Relaxed structures: Ti2TaCu6

Films of Ti2TaCu6 were cut with (10-10) or (11-20) faces. Each has the bulk's composition, and bare surfaces. Indices refer to the conventional cell of the ordered crystal (P6/mmm). On the hexagonal axes of the simpler crystal in which Ti and Ta aren't told apart, (10-10) is of the type {11-20} and (11-20) is of the type {10-10}. The in-plane lattice was held at the bulk's, and all atoms relaxed.

The (10-10) surface of Ti2TaCu6 (P6/mmm), 12.6 Å film, relaxed in r2SCAN:
18
Lattice="7.3132 0 0 0 2.5583 0 0 0 23.5146" pbc="T T F"
Cu 2.407 1.279 6.463
Cu 4.906 1.279 6.463
Ti 0 0 6.571
Ta 3.657 0 8.555
Cu 1.204 1.279 8.613
Cu 6.109 1.279 8.613
Ti 0 0 10.723
Cu 2.438 1.279 10.706
Cu 4.875 1.279 10.706
Ti 3.657 0 12.791
Cu 1.219 1.279 12.809
Cu 6.095 1.279 12.809
Cu 2.453 1.279 14.902
Cu 4.86 1.279 14.902
Ta 0 0 14.959
Ti 3.657 0 16.944
Cu 1.25 1.279 17.051
Cu 6.063 1.279 17.051

The (10-10) surface of Ti2TaCu6 (P6/mmm), 12.6 Å film, relaxed in PBEsol:
18
Lattice="7.2735 0 0 0 2.5462 0 0 0 23.5146" pbc="T T F"
Cu 2.391 1.273 6.492
Cu 4.882 1.273 6.492
Ti 0 0 6.611
Ta 3.637 0 8.576
Cu 1.198 1.273 8.631
Cu 6.076 1.273 8.631
Ti 0 0 10.73
Cu 2.424 1.273 10.712
Cu 4.849 1.273 10.712
Ti 3.637 0 12.785
Cu 1.212 1.273 12.802
Cu 6.061 1.273 12.802
Ta 0 0 14.939
Cu 2.439 1.273 14.883
Cu 4.834 1.273 14.883
Ti 3.637 0 16.904
Cu 1.245 1.273 17.023
Cu 6.028 1.273 17.023

The (11-20) surface of Ti2TaCu6 (P6/mmm), 10.9 Å film, relaxed in r2SCAN:
27
Lattice="2.5583 0 0 0 12.6668 0 0 0 22.7067" pbc="T T F"
Cu 1.279 0 6.519
Cu 1.279 4.22 6.499
Cu 1.279 8.447 6.499
Ta 0 6.333 7.739
Ti 0 2.119 7.769
Ti 0 10.547 7.769
Cu 1.279 0 8.913
Cu 1.279 4.215 8.929
Cu 1.279 8.452 8.929
Cu 1.279 2.118 10.137
Cu 1.279 6.333 10.146
Cu 1.279 10.549 10.137
Ta 0 0 11.353
Ti 0 4.22 11.353
Ti 0 8.447 11.353
Cu 1.279 2.118 12.57
Cu 1.279 6.333 12.561
Cu 1.279 10.549 12.57
Cu 1.279 0 13.794
Cu 1.279 4.215 13.777
Cu 1.279 8.452 13.777
Ti 0 2.119 14.938
Ti 0 10.547 14.938
Ta 0 6.333 14.968
Cu 1.279 0 16.188
Cu 1.279 4.22 16.207
Cu 1.279 8.447 16.207

The (11-20) surface of Ti2TaCu6 (P6/mmm), 10.9 Å film, relaxed in PBEsol:
27
Lattice="2.5462 0 0 0 12.598 0 0 0 22.7067" pbc="T T F"
Cu 1.273 0 6.541
Cu 1.273 4.197 6.522
Cu 1.273 8.401 6.522
Ti 0 2.106 7.79
Ta 0 6.299 7.756
Ti 0 10.492 7.79
Cu 1.273 0 8.927
Cu 1.273 4.192 8.942
Cu 1.273 8.406 8.942
Cu 1.273 2.107 10.144
Cu 1.273 10.491 10.144
Cu 1.273 6.299 10.153
Ta 0 0 11.353
Ti 0 4.197 11.353
Ti 0 8.401 11.353
Cu 1.273 2.107 12.563
Cu 1.273 6.299 12.553
Cu 1.273 10.491 12.563
Cu 1.273 0 13.78
Cu 1.273 4.192 13.765
Cu 1.273 8.406 13.765
Ti 0 2.106 14.917
Ti 0 10.492 14.917
Ta 0 6.299 14.95
Cu 1.273 0 16.166
Cu 1.273 4.197 16.184
Cu 1.273 8.401 16.184
